Relaxed structures: Pt3SeS5

In a sheet of Pt3SeS5, one Pt atom in 9 (next to 6 S) was replaced by Al, Cu or Sb. All runs used one cell of 27 atoms, in which the atoms and the in-plane lattice relaxed.

A sheet of Pt3SeS5, relaxed in PBEsol:
27
Lattice="2.0187 -10.4919 0 8.08 6.9948 0 0 0 15.6596" pbc="T T F"
S 2.686 -8.55 6.533
S 5.387 -6.217 6.528
S 2.013 -5.053 6.533
S 4.714 -2.72 6.528
S 1.34 -1.556 6.533
S 4.041 0.778 6.528
S 8.085 -3.884 6.616
S 7.412 -0.387 6.616
S 6.739 3.11 6.616
Pt 4.039 -4.663 7.732
Pt 3.366 -1.166 7.732
Pt 2.693 2.332 7.732
Pt 1.372 -6.989 7.778
Pt 7.38 -5.834 7.79
Pt 0.699 -3.492 7.778
Pt 6.707 -2.336 7.79
Pt 0.027 0.005 7.778
Pt 6.034 1.161 7.79
S 3.393 -6.601 8.945
S 2.72 -3.103 8.945
S 2.048 0.394 8.945
S 6.022 -4.281 8.967
S 5.349 -0.784 8.967
S 4.677 2.713 8.967
Se 8.759 -1.941 9.144
Se 8.086 1.556 9.144
Se 7.413 5.053 9.144

A sheet of Pt3SeS5, relaxed in r2SCAN:
27
Lattice="2.0201 -10.4989 0 8.0839 6.9992 0 0 0 15.6596" pbc="T T F"
S 2.688 -8.556 6.51
S 5.39 -6.221 6.505
S 2.015 -5.056 6.51
S 4.716 -2.722 6.505
S 1.341 -1.556 6.51
S 4.043 0.778 6.505
S 8.089 -3.887 6.591
S 7.415 -0.388 6.591
S 6.742 3.112 6.591
Pt 4.042 -4.666 7.734
Pt 3.368 -1.167 7.734
Pt 2.695 2.333 7.734
Pt 1.372 -6.994 7.779
Pt 7.384 -5.838 7.79
Pt 0.699 -3.495 7.779
Pt 6.711 -2.338 7.79
Pt 0.026 0.005 7.779
Pt 6.038 1.162 7.79
S 3.395 -6.605 8.969
S 6.026 -4.284 8.992
S 2.722 -3.106 8.969
S 5.352 -0.785 8.992
S 2.048 0.394 8.969
S 4.679 2.715 8.992
Se 8.764 -1.943 9.163
Se 8.091 1.557 9.163
Se 7.418 5.056 9.163

A sheet of Pt3SeS5, relaxed in HSE06:
27
Lattice="2.0124 -10.4591 0 8.054 6.9728 0 0 0 15.6596" pbc="T T F"
S 2.679 -8.523 6.523
S 5.369 -6.198 6.519
S 2.008 -5.037 6.523
S 4.698 -2.711 6.519
S 1.338 -1.55 6.523
S 4.027 0.775 6.519
S 8.058 -3.873 6.604
S 7.387 -0.386 6.604
S 6.716 3.1 6.604
Pt 4.027 -4.648 7.734
Pt 3.356 -1.162 7.734
Pt 2.685 2.324 7.734
Pt 1.368 -6.968 7.778
Pt 7.356 -5.815 7.79
Pt 0.697 -3.481 7.778
Pt 6.686 -2.329 7.79
Pt 0.026 0.005 7.778
Pt 6.015 1.157 7.79
S 3.382 -6.58 8.957
S 6.004 -4.268 8.98
S 2.712 -3.094 8.957
S 5.333 -0.782 8.98
S 2.041 0.393 8.957
S 4.662 2.705 8.98
Se 8.731 -1.935 9.149
Se 8.06 1.551 9.149
Se 7.39 5.037 9.149

A sheet of Pt3SeS5, relaxed in HISS:
27
Lattice="2.0002 -10.3956 0 8.0044 6.9303 0 0 0 15.6596" pbc="T T F"
S 2.663 -8.471 6.525
S 5.336 -6.16 6.521
S 1.996 -5.006 6.525
S 4.669 -2.695 6.521
S 1.33 -1.541 6.525
S 4.003 0.77 6.521
S 8.008 -3.849 6.604
S 7.341 -0.384 6.604
S 6.675 3.081 6.604
Pt 4.002 -4.62 7.735
Pt 3.335 -1.155 7.735
Pt 2.668 2.31 7.735
Pt 1.359 -6.925 7.778
Pt 7.311 -5.78 7.79
Pt 0.692 -3.46 7.778
Pt 6.645 -2.315 7.79
Pt 0.026 0.005 7.778
Pt 5.978 1.15 7.79
S 3.361 -6.54 8.956
S 5.967 -4.242 8.979
S 2.695 -3.075 8.956
S 5.3 -0.777 8.979
S 2.028 0.39 8.956
S 4.633 2.688 8.979
Se 8.678 -1.924 9.146
Se 8.011 1.541 9.146
Se 7.345 5.007 9.146

Al substituting for Pt (next to 6 S) in a sheet of Pt3SeS5, 1 in 9, spin-polarized, relaxed in PBEsol:
27
Lattice="2.0113 -10.4531 0 8.0512 6.9692 0 0 0 15.6596" pbc="T T F"
S 5.387 -6.157 6.483
S 2.003 -5.026 6.527
S 4.696 -2.71 6.507
S 1.336 -1.558 6.527
S 4.058 0.747 6.483
S 2.654 -8.523 6.555
S 8.052 -3.883 6.601
S 7.378 -0.375 6.601
S 6.707 3.097 6.622
Pt 4.026 -4.65 7.724
Pt 3.354 -1.157 7.724
Al 2.723 2.331 7.717
Pt 1.37 -6.953 7.769
Pt 7.342 -5.821 7.801
Pt 0.694 -3.48 7.785
Pt 6.68 -2.328 7.779
Pt 0.033 -0.004 7.769
Pt 5.998 1.161 7.801
S 3.36 -6.542 8.97
S 5.995 -4.262 8.964
S 2.715 -3.091 8.954
S 5.326 -0.786 8.964
S 2.033 0.353 8.97
S 4.693 2.71 9.038
Se 8.725 -1.935 9.14
Se 8.048 1.547 9.162
Se 7.377 5.035 9.162

Al substituting for Pt (next to 6 S) in a sheet of Pt3SeS5, 1 in 9, spin-polarized, relaxed in r2SCAN:
27
Lattice="2.0123 -10.4582 0 8.07 6.9754 0 0 0 15.6596" pbc="T T F"
S 5.396 -6.167 6.468
S 2.006 -5.029 6.505
S 4.705 -2.71 6.487
S 1.338 -1.558 6.505
S 4.063 0.757 6.468
S 2.669 -8.524 6.552
S 8.067 -3.882 6.578
S 7.392 -0.374 6.578
S 6.723 3.101 6.596
Pt 4.032 -4.654 7.724
Pt 3.359 -1.155 7.724
Al 2.743 2.335 7.719
Pt 1.367 -6.957 7.771
Pt 7.357 -5.822 7.799
Pt 0.693 -3.482 7.784
Pt 6.692 -2.327 7.78
Pt 0.029 -0.005 7.771
Pt 6.013 1.164 7.799
S 3.368 -6.55 8.986
S 6.003 -4.264 8.986
S 2.717 -3.092 8.975
S 5.334 -0.784 8.986
S 2.038 0.36 8.986
S 4.699 2.712 9.053
Se 8.74 -1.933 9.16
Se 8.065 1.55 9.18
Se 7.393 5.039 9.18

Al substituting for Pt (next to 6 S) in a sheet of Pt3SeS5, 1 in 9, spin-polarized, relaxed in HISS:
27
Lattice="1.9917 -10.3515 0 8.0443 6.9152 0 0 0 15.6596" pbc="T T F"
S 5.383 -6.101 6.484
S 1.985 -4.982 6.515
S 4.665 -2.681 6.506
S 1.322 -1.539 6.515
S 4.063 0.762 6.484
S 2.655 -8.435 6.618
S 8.007 -3.841 6.59
S 7.338 -0.363 6.59
S 6.701 3.079 6.619
Pt 4.004 -4.613 7.717
Pt 3.334 -1.131 7.717
Pt 7.327 -5.75 7.808
Pt 0.685 -3.446 7.782
Pt 6.638 -2.301 7.771
Pt 9.368 0.015 7.753
Pt 5.998 1.158 7.808
Al 2.861 2.34 7.781
Pt 8.041 6.913 7.753
S 3.343 -6.515 8.94
S 2.696 -3.06 8.948
S 2.014 0.389 8.94
S 5.958 -4.218 8.968
S 5.295 -0.773 8.968
Se 8.668 -1.91 9.133
S 4.736 2.7 9.089
Se 8.049 1.535 9.151
Se 7.38 5.012 9.151

Cu substituting for Pt (next to 6 S) in a sheet of Pt3SeS5, 1 in 9, spin-polarized, relaxed in PBEsol:
27
Lattice="2.0126 -10.4597 0 8.049 6.9722 0 0 0 15.6596" pbc="T T F"
S 5.361 -6.191 6.522
S 2.007 -5.043 6.525
S 4.702 -2.711 6.523
S 1.334 -1.546 6.525
S 4.023 0.765 6.522
S 2.725 -8.515 6.587
S 8.059 -3.868 6.618
S 7.39 -0.39 6.618
S 6.71 3.099 6.597
Pt 4.027 -4.659 7.732
Pt 3.352 -1.152 7.732
Cu 2.681 2.324 7.728
Pt 1.379 -6.97 7.788
Pt 7.343 -5.823 7.78
Pt 0.695 -3.482 7.768
Pt 6.684 -2.33 7.799
Pt 0.035 0.011 7.788
Pt 5.999 1.159 7.78
S 3.389 -6.573 8.949
S 2.707 -3.095 8.948
S 2.05 0.388 8.949
S 4.607 2.694 8.914
S 6.001 -4.273 8.975
S 5.329 -0.778 8.975
Se 8.05 1.556 9.146
Se 7.381 5.029 9.146
Se 8.729 -1.936 9.165

Cu substituting for Pt (next to 6 S) in a sheet of Pt3SeS5, 1 in 9, spin-polarized, relaxed in HSE06:
27
Lattice="2.0087 -10.4396 0 8.0259 6.9573 0 0 0 15.6596" pbc="T T F"
S 5.345 -6.156 6.494
S 2.002 -5.033 6.522
S 4.689 -2.706 6.513
S 1.331 -1.543 6.522
S 4.019 0.74 6.494
S 2.744 -8.494 6.603
S 8.04 -3.86 6.607
S 7.373 -0.392 6.607
S 6.692 3.092 6.581
Cu 4.679 -8.121 7.729
Pt 4.017 -4.648 7.734
Pt 3.344 -1.153 7.734
Pt 1.373 -6.953 7.796
Pt 7.324 -5.809 7.773
Pt 0.692 -3.475 7.771
Pt 6.668 -2.326 7.797
Pt 0.034 0.006 7.796
Pt 5.985 1.152 7.773
S 4.57 2.684 8.896
S 3.375 -6.538 8.98
S 5.988 -4.266 8.981
S 2.7 -3.089 8.963
S 5.317 -0.776 8.981
S 2.047 0.364 8.98
Se 8.023 1.552 9.149
Se 7.357 5.016 9.149
Se 8.705 -1.934 9.173

Cu substituting for Pt (next to 6 S) in a sheet of Pt3SeS5, 1 in 9, spin-polarized, relaxed in HISS:
27
Lattice="1.9969 -10.3783 0 7.9835 6.9174 0 0 0 15.6596" pbc="T T F"
S 5.317 -6.129 6.506
S 1.992 -5.004 6.522
S 4.667 -2.69 6.51
S 1.324 -1.533 6.522
S 3.994 0.745 6.506
S 2.731 -8.443 6.612
S 7.994 -3.837 6.604
S 7.331 -0.389 6.604
S 6.656 3.074 6.581
Pt 3.995 -4.619 7.73
Pt 3.327 -1.147 7.73
Cu 4.65 -8.074 7.755
Pt 1.363 -6.912 7.792
Pt 7.286 -5.773 7.772
Pt 0.689 -3.455 7.769
Pt 6.632 -2.312 7.794
Pt 0.033 0.005 7.792
Pt 5.955 1.146 7.772
S 4.555 2.67 8.903
S 3.35 -6.494 8.981
S 5.955 -4.239 8.978
S 2.687 -3.07 8.955
S 5.288 -0.772 8.978
S 2.032 0.355 8.981
Se 7.982 1.543 9.142
Se 7.319 4.989 9.142
Se 8.657 -1.922 9.167

Sb substituting for Pt (next to 6 S) in a sheet of Pt3SeS5, 1 in 9, spin-polarized, relaxed in PBEsol:
27
Lattice="2.023 -10.5138 0 8.0874 7.0076 0 0 0 15.6596" pbc="T T F"
S 2.508 -8.603 6.421
S 5.453 -6.054 6.407
S 4.166 0.636 6.407
S 2.008 -5.052 6.538
S 4.717 -2.727 6.513
S 1.339 -1.572 6.538
S 8.096 -3.898 6.602
S 7.421 -0.385 6.602
S 6.758 3.117 6.621
Pt 4.041 -4.652 7.733
Pt 3.375 -1.19 7.733
Sb 2.695 2.336 7.712
Pt 1.356 -6.996 7.779
Pt 7.402 -5.834 7.79
Pt 0.701 -3.499 7.799
Pt 6.716 -2.342 7.77
Pt 0.012 -0.01 7.779
Pt 6.057 1.155 7.79
S 6.035 -4.278 8.964
S 2.728 -3.109 8.961
S 5.365 -0.797 8.964
S 3.285 -6.477 9.066
Se 8.759 -1.949 9.14
S 1.995 0.225 9.066
S 4.851 2.751 9.091
Se 8.091 1.554 9.158
Se 7.416 5.064 9.158

Sb substituting for Pt (next to 6 S) in a sheet of Pt3SeS5, 1 in 9, spin-polarized, relaxed in r2SCAN:
27
Lattice="2.0276 -10.5378 0 8.1052 7.0235 0 0 0 15.6596" pbc="T T F"
S 2.519 -8.622 6.405
S 5.464 -6.073 6.392
S 4.172 0.641 6.392
S 2.014 -5.064 6.519
S 4.727 -2.733 6.497
S 1.342 -1.575 6.519
S 8.114 -3.907 6.584
S 7.437 -0.386 6.584
S 6.771 3.124 6.6
Pt 4.051 -4.661 7.734
Pt 3.383 -1.194 7.734
Sb 2.701 2.341 7.707
Pt 1.357 -7.012 7.781
Pt 7.42 -5.846 7.791
Pt 0.701 -3.508 7.798
Pt 6.732 -2.347 7.774
Pt 0.01 -0.01 7.781
Pt 6.073 1.157 7.791
S 6.048 -4.289 8.986
S 2.734 -3.117 8.979
S 5.376 -0.798 8.986
S 3.301 -6.501 9.08
S 2.004 0.237 9.08
S 4.848 2.754 9.105
Se 8.78 -1.953 9.157
Se 8.11 1.558 9.172
Se 7.433 5.076 9.172

Sb substituting for Pt (next to 6 S) in a sheet of Pt3SeS5, 1 in 9, spin-polarized, relaxed in HSE06:
27
Lattice="2.0197 -10.497 0 8.0734 6.9962 0 0 0 15.6596" pbc="T T F"
S 2.506 -8.589 6.412
S 5.443 -6.046 6.402
S 4.158 0.636 6.402
S 2.007 -5.044 6.535
S 4.708 -2.723 6.51
S 1.338 -1.57 6.535
S 8.082 -3.892 6.596
S 7.407 -0.385 6.596
S 6.744 3.112 6.616
Sb 4.708 -8.165 7.704
Pt 4.035 -4.643 7.735
Pt 3.37 -1.189 7.735
Pt 1.353 -6.985 7.781
Pt 7.39 -5.824 7.791
Pt 0.699 -3.494 7.799
Pt 6.705 -2.338 7.773
Pt 0.011 -0.01 7.781
Pt 6.048 1.153 7.791
S 6.025 -4.272 8.972
S 2.723 -3.105 8.969
S 5.357 -0.796 8.972
S 3.289 -6.476 9.07
Se 8.745 -1.946 9.141
S 1.997 0.236 9.07
S 4.828 2.743 9.095
Se 8.078 1.55 9.158
Se 7.403 5.057 9.158

Sb substituting for Pt (next to 6 S) in a sheet of Pt3SeS5, 1 in 9, spin-polarized, relaxed in HISS:
27
Lattice="2.0078 -10.4349 0 8.0257 6.9548 0 0 0 15.6596" pbc="T T F"
S 2.5 -8.537 6.418
S 5.409 -6.018 6.409
S 4.128 0.639 6.409
S 1.995 -5.014 6.537
S 4.679 -2.707 6.514
S 1.33 -1.561 6.537
S 8.035 -3.87 6.598
S 7.363 -0.382 6.598
S 6.704 3.093 6.617
Sb 4.68 -8.117 7.705
Pt 4.011 -4.616 7.736
Pt 3.35 -1.181 7.736
Pt 1.345 -6.943 7.78
Pt 7.347 -5.79 7.791
Pt 0.695 -3.473 7.799
Pt 6.666 -2.325 7.772
Pt 0.011 -0.01 7.78
Pt 6.012 1.146 7.791
S 5.99 -4.246 8.97
S 2.708 -3.086 8.967
S 5.325 -0.791 8.97
S 3.274 -6.443 9.065
Se 8.693 -1.934 9.138
S 1.987 0.241 9.065
S 4.792 2.726 9.088
Se 8.03 1.54 9.155
Se 7.359 5.028 9.155
